Relaxed structures: Si2GeN4

One point defect at a time was put into Si2GeN4: Si-on-Ge antisite; Si vacancy (site 2 of 2). The perfect cell has 42 atoms. Its lattice was held, and the atoms relaxed.

A neutral Si-on-Ge antisite in Si2GeN4 (P21/m), 42-atom cell, relaxed in PBEsol:
42
Lattice="0 7.7416 0.0001 0 -3.8447 -6.7562 -8.8957 0 0" pbc="T T T"
N -6.672 -1.407 -6.63
N -3.632 -1.427 -6.606
N -0.816 -1.427 -6.606
Ge -8.178 -1.377 -5.59
Ge -5.166 -1.377 -5.59
Si -2.224 -1.404 -5.588
Si -2.224 1.629 -5.15
Si -8.157 1.666 -5.143
Si -5.186 1.666 -5.143
N -6.672 2.492 -4.709
N -3.695 2.48 -4.704
N -0.753 2.48 -4.704
N -2.224 -0.006 -4.528
N -8.156 0.076 -4.462
N -5.188 0.076 -4.462
N -8.16 4.876 -4.485
N -5.184 4.876 -4.485
N -2.224 4.923 -4.525
Si -6.672 4.086 -4.004
Si -3.694 4.087 -4.01
Si -0.754 4.087 -4.01
Si -2.224 -0.201 -2.791
Si -8.155 -0.176 -2.748
Si -5.188 -0.176 -2.748
N -6.672 -0.976 -2.276
N -3.708 -0.985 -2.294
N -0.74 -0.985 -2.294
N -6.672 3.833 -2.288
N -3.694 3.828 -2.289
N -0.754 3.828 -2.289
N -2.224 1.395 -2.074
N -8.161 1.411 -2.016
N -5.183 1.411 -2.016
Si -6.672 2.243 -1.597
Si -3.689 2.234 -1.592
Si -0.759 2.234 -1.592
Ge -6.672 5.285 -1.161
Ge -3.704 5.286 -1.168
Ge -0.744 5.286 -1.168
N -8.158 5.32 -0.112
N -5.186 5.32 -0.112
N -2.224 5.344 -0.12

A neutral Si vacancy (site 2 of 2) in Si2GeN4 (P21/m), 42-atom cell, spin-polarized, relaxed in PBEsol:
41
Lattice="0 7.7416 0.0001 0 -3.8447 -6.7562 -8.8957 0 0" pbc="T T T"
N -0.741 -1.45 -6.657
N -6.665 -1.407 -6.647
N -3.714 -1.407 -6.647
Ge -8.155 -1.43 -5.577
Ge -5.189 -1.434 -5.577
Ge -2.223 -1.43 -5.577
Si -5.189 1.652 -5.155
Si -8.159 1.68 -5.144
Si -2.219 1.68 -5.144
N -6.662 2.466 -4.697
N -3.717 2.466 -4.697
N -0.741 2.339 -4.595
N -8.135 0.067 -4.491
N -5.189 0.054 -4.485
N -2.244 0.067 -4.491
N -5.189 4.845 -4.455
N -8.085 4.885 -4.489
N -2.293 4.885 -4.489
Si -6.688 4.068 -4.01
Si -3.69 4.068 -4.01
Si -8.15 -0.179 -2.78
Si -5.189 -0.175 -2.773
Si -2.229 -0.179 -2.78
N -6.668 -0.972 -2.296
N -3.711 -0.972 -2.296
N -0.741 -0.94 -2.292
N -6.702 3.835 -2.276
N -3.676 3.835 -2.276
N -0.741 3.84 -2.215
N -5.189 1.417 -2.058
N -8.141 1.403 -2.048
N -2.238 1.403 -2.048
Si -6.672 2.233 -1.602
Si -3.706 2.233 -1.602
Si -0.741 2.203 -1.634
Ge -6.674 5.306 -1.166
Ge -3.704 5.306 -1.166
Ge -0.741 5.351 -1.168
N -5.189 5.342 -0.125
N -8.15 5.398 -0.122
N -2.228 5.398 -0.122
